Relaxed structures: CuAlOSe

Hydrostatic pressure was applied to CuAlOSe. The atoms and the lattice relaxed at each pressure.

CuAlOSe (P4/nmm), at 0.5 GPa, relaxed in r2SCAN+rVV10 (VASP):
{"group": "P4/nmm", "origin": 2, "cell": {"a": 3.508, "c": 8.693}, "sites": [["Al", "2c", 0.25, 0.25, 0.5921], ["Cu", "2a", 0.25, 0.75, 0], ["O", "2b", 0.25, 0.75, 0.5], ["Se", "2c", 0.25, 0.25, 0.2026]]}

CuAlOSe (P4/nmm), at 0.5 GPa, relaxed in rev-vdW-DF2 (VASP):
{"group": "P4/nmm", "origin": 2, "cell": {"a": 3.532, "c": 8.778}, "sites": [["Al", "2c", 0.25, 0.25, 0.593], ["Cu", "2a", 0.25, 0.75, 0], ["O", "2b", 0.25, 0.75, 0.5], ["Se", "2c", 0.25, 0.25, 0.2021]]}

CuAlOSe (P4/nmm), at 1 GPa, relaxed in r2SCAN+rVV10 (VASP):
{"group": "P4/nmm", "origin": 2, "cell": {"a": 3.503, "c": 8.677}, "sites": [["Al", "2c", 0.25, 0.25, 0.5924], ["Cu", "2a", 0.25, 0.75, 0], ["O", "2b", 0.25, 0.75, 0.5], ["Se", "2c", 0.25, 0.25, 0.2029]]}

CuAlOSe (P4/nmm), at 1 GPa, relaxed in rev-vdW-DF2 (VASP):
{"group": "P4/nmm", "origin": 2, "cell": {"a": 3.527, "c": 8.758}, "sites": [["Al", "2c", 0.25, 0.25, 0.5933], ["Cu", "2a", 0.25, 0.75, 0], ["O", "2b", 0.25, 0.75, 0.5], ["Se", "2c", 0.25, 0.25, 0.2025]]}

CuAlOSe (P4/nmm), at 2 GPa, relaxed in r2SCAN+rVV10 (VASP):
{"group": "P4/nmm", "origin": 2, "cell": {"a": 3.494, "c": 8.646}, "sites": [["Al", "2c", 0.25, 0.25, 0.593], ["Cu", "2a", 0.25, 0.75, 0], ["O", "2b", 0.25, 0.75, 0.5], ["Se", "2c", 0.25, 0.25, 0.2035]]}

CuAlOSe (P4/nmm), at 2 GPa, relaxed in rev-vdW-DF2 (VASP):
{"group": "P4/nmm", "origin": 2, "cell": {"a": 3.517, "c": 8.721}, "sites": [["Al", "2c", 0.25, 0.25, 0.594], ["Cu", "2a", 0.25, 0.75, 0], ["O", "2b", 0.25, 0.75, 0.5], ["Se", "2c", 0.25, 0.25, 0.2032]]}
